Relaxed structures: Cu2FeSiSe4

In Cu2FeSiSe4, one Si atom in 4 was replaced by Al, Ga or Sb. All runs used one cell of 32 atoms, in which the atoms and the lattice relaxed.

Cu2FeSiSe4 (Fmm2), spin-polarized, relaxed in HSE06:
{"group": "Fmm2", "cell": {"a": 7.916, "b": 7.917, "c": 11.026}, "sites": [["Cu", "8b", 0.25, 0.25, 0.25], ["Fe", "4a", 0, 0, 0], ["Se", "8c", 0, 0.2342, 0.3768], ["Se", "8d", 0.2343, 0, 0.6232], ["Si", "4a", 0, 0, 0.5]]}

Cu2FeSiSe4 (Fmm2), spin-polarized, relaxed in HISS:
{"group": "Fmm2", "cell": {"a": 7.906, "b": 7.906, "c": 10.991}, "sites": [["Cu", "8b", 0.25, 0.25, 0.25], ["Fe", "4a", 0, 0, 0.0001], ["Se", "8c", 0, 0.2326, 0.3771], ["Se", "8d", 0.2323, 0, 0.6229], ["Si", "4a", 0, 0, 0.4999]]}

Al substituting for Si in Cu2FeSiSe4 (Fmm2), 1 in 4, spin-polarized, relaxed in PBEsol:
32
Lattice="-5.462 5.462 0 5.4878 5.4878 0 0 0 -10.9294" pbc="T T T"
Fe 0 0 -10.914
Si 2.744 2.744 -10.925
Fe 0.013 5.475 -10.919
Se 1.4 1.4 -9.564
Se -1.381 4.081 -9.595
Se 4.088 4.088 -9.564
Se 1.407 6.869 -9.595
Cu 0.003 2.753 -8.209
Cu -2.709 5.465 -8.209
Cu 2.735 5.485 -8.209
Cu 0.023 8.197 -8.209
Se -1.379 1.379 -6.874
Se -4.083 4.083 -6.874
Se 1.363 4.125 -6.826
Se -1.337 6.825 -6.826
Al 0 0 -5.472
Fe -2.731 2.731 -5.482
Si 0.013 5.475 -5.466
Fe 2.744 2.744 -5.422
Se 1.371 1.371 -4.065
Se -1.335 4.127 -4.104
Se 4.116 4.116 -4.065
Se 1.361 6.823 -4.104
Cu 0.011 2.75 -2.719
Cu -2.712 5.473 -2.719
Cu 2.738 5.476 -2.719
Cu 0.014 8.2 -2.719
Se -1.383 1.383 -1.367
Se -4.079 4.079 -1.367
Se 1.393 4.095 -1.341
Se -1.367 6.855 -1.341
Si -2.731 2.731 -0.013

Al substituting for Si in Cu2FeSiSe4 (Fmm2), 1 in 4, spin-polarized, relaxed in r2SCAN:
32
Lattice="-5.5512 5.5512 0 5.5583 5.5583 0 0 0 -10.9739" pbc="T T T"
Fe 0 0 -10.97
Si 2.779 2.779 -10.964
Fe 0.004 5.555 -10.968
Se 1.453 1.453 -9.602
Se -1.444 4.107 -9.637
Se 4.106 4.106 -9.602
Se 1.452 7.003 -9.637
Cu -0.006 2.792 -8.238
Cu -2.759 5.545 -8.238
Cu 2.766 5.564 -8.238
Cu 0.013 8.317 -8.238
Se -1.365 1.365 -6.896
Se -4.186 4.186 -6.896
Se 1.338 4.22 -6.846
Se -1.331 6.89 -6.846
Al 0 0 -5.49
Fe -2.776 2.776 -5.531
Si 0.004 5.555 -5.488
Fe 2.779 2.779 -5.434
Se 1.362 1.362 -4.081
Se -1.329 4.222 -4.127
Se 4.196 4.196 -4.081
Se 1.337 6.888 -4.127
Cu 0.012 2.791 -2.736
Cu 2.768 5.547 -2.736
Cu -2.76 5.563 -2.736
Cu -0.005 8.319 -2.736
Se -1.448 1.448 -1.374
Se -4.103 4.103 -1.374
Se 1.446 4.112 -1.337
Se -1.439 6.997 -1.337
Si -2.776 2.776 -0.014

Ga substituting for Si in Cu2FeSiSe4 (Fmm2), 1 in 4, spin-polarized, relaxed in PBEsol:
32
Lattice="-5.4643 5.4643 0 5.4856 5.4856 0 0 0 -10.9316" pbc="T T T"
Fe 0 0 -10.92
Si 2.743 2.743 -10.927
Fe 0.011 5.475 -10.919
Se 1.399 1.399 -9.566
Se -1.382 4.082 -9.597
Se 4.086 4.086 -9.566
Se 1.404 6.868 -9.597
Cu 0.002 2.755 -8.212
Cu -2.709 5.466 -8.212
Cu 2.73 5.484 -8.212
Cu 0.019 8.195 -8.212
Se -1.39 1.39 -6.888
Se -4.074 4.074 -6.888
Se 1.363 4.123 -6.823
Se -1.341 6.827 -6.823
Ga 0 0 -5.474
Fe -2.732 2.732 -5.491
Si 0.011 5.475 -5.468
Fe 2.743 2.743 -5.418
Se 1.382 1.382 -4.052
Se -1.338 4.127 -4.108
Se 4.104 4.104 -4.052
Se 1.359 6.823 -4.108
Cu 0.011 2.753 -2.72
Cu -2.711 5.475 -2.72
Cu 2.733 5.475 -2.72
Cu 0.01 8.197 -2.72
Se -1.385 1.385 -1.369
Se -4.08 4.08 -1.369
Se 1.389 4.097 -1.339
Se -1.368 6.853 -1.339
Si -2.732 2.732 -0.014

Ga substituting for Si in Cu2FeSiSe4 (Fmm2), 1 in 4, spin-polarized, relaxed in r2SCAN:
32
Lattice="-5.5514 5.5514 0 5.5582 5.5582 0 0 0 -10.9792" pbc="T T T"
Fe 0 0 -10.976
Si 2.779 2.779 -10.969
Fe 0.003 5.555 -10.972
Se 1.453 1.453 -9.607
Se -1.444 4.107 -9.643
Se 4.105 4.105 -9.607
Se 1.451 7.002 -9.643
Cu -0.007 2.794 -8.244
Cu -2.758 5.545 -8.244
Cu 2.764 5.565 -8.244
Cu 0.013 8.316 -8.244
Se -1.377 1.377 -6.914
Se -4.174 4.174 -6.914
Se 1.339 4.219 -6.848
Se -1.332 6.89 -6.848
Ga 0 0 -5.492
Fe -2.776 2.776 -5.535
Si 0.003 5.555 -5.492
Fe 2.779 2.779 -5.434
Se 1.373 1.373 -4.069
Se -1.33 4.221 -4.13
Se 4.185 4.185 -4.069
Se 1.337 6.888 -4.13
Cu 0.012 2.793 -2.736
Cu 2.766 5.546 -2.736
Cu -2.759 5.564 -2.736
Cu -0.006 8.317 -2.736
Se -1.448 1.448 -1.375
Se -4.103 4.103 -1.375
Se 1.445 4.114 -1.336
Se -1.438 6.996 -1.336
Si -2.776 2.776 -0.014

Sb substituting for Si in Cu2FeSiSe4 (Fmm2), 1 in 4, spin-polarized, relaxed in PBEsol:
32
Lattice="-5.5301 5.5301 0 5.5209 5.5209 0 0 0 -10.9293" pbc="T T T"
Fe 0 0 -10.918
Si 2.76 2.76 -10.899
Se 1.405 1.405 -9.553
Se -1.395 4.135 -9.631
Se 4.116 4.116 -9.553
Se 1.386 6.916 -9.631
Cu 0.01 2.818 -8.247
Cu -2.713 5.54 -8.247
Cu 2.703 5.511 -8.247
Cu -0.019 8.233 -8.247
Se -1.555 1.555 -7.003
Se -3.975 3.975 -7.003
Se 1.356 4.165 -6.811
Se -1.365 6.886 -6.811
Sb 0 0 -5.526
Si -0.005 5.526 -5.471
Fe -2.765 2.765 -5.439
Fe 2.76 2.76 -5.428
Se -1.348 4.182 -4.1
Se 1.339 6.869 -4.1
Se 1.492 1.492 -3.94
Se 4.029 4.029 -3.94
Cu -0.016 2.805 -2.686
Cu -2.726 5.514 -2.686
Cu 2.716 5.537 -2.686
Cu 0.006 8.246 -2.686
Se -1.407 1.407 -1.359
Se -4.123 4.123 -1.359
Se 1.401 4.119 -1.313
Se -1.411 6.932 -1.313
Si -2.765 2.765 -0.024
Fe -0.005 5.526 -0.016

Sb substituting for Si in Cu2FeSiSe4 (Fmm2), 1 in 4, spin-polarized, relaxed in r2SCAN:
32
Lattice="-5.5989 5.5989 0 5.601 5.601 0 0 0 -11.0416" pbc="T T T"
Fe 0 0 -11.037
Si 2.8 2.8 -11.022
Se 1.467 1.467 -9.667
Se 4.134 4.134 -9.667
Se -1.449 4.15 -9.74
Se 1.451 7.05 -9.74
Cu 0.015 2.86 -8.335
Cu -2.739 5.613 -8.335
Cu 2.741 5.586 -8.335
Cu -0.012 8.34 -8.335
Se -1.523 1.523 -7.098
Se -4.076 4.076 -7.098
Se 1.352 4.249 -6.877
Se -1.35 6.951 -6.877
Sb 0 0 -5.554
Fe -2.799 2.799 -5.523
Si 0.001 5.6 -5.54
Fe 2.8 2.8 -5.446
Se -1.334 4.265 -4.16
Se 1.336 6.935 -4.16
Se 1.482 1.482 -3.945
Se 4.119 4.119 -3.945
Cu -0.017 2.855 -2.707
Cu -2.744 5.582 -2.707
Cu 2.746 5.618 -2.707
Cu 0.019 8.345 -2.707
Se -1.465 1.465 -1.37
Se -4.134 4.134 -1.37
Se 1.456 4.145 -1.318
Se -1.454 7.055 -1.318
Si -2.799 2.799 -0.018
Fe 0.001 5.6 -0.012
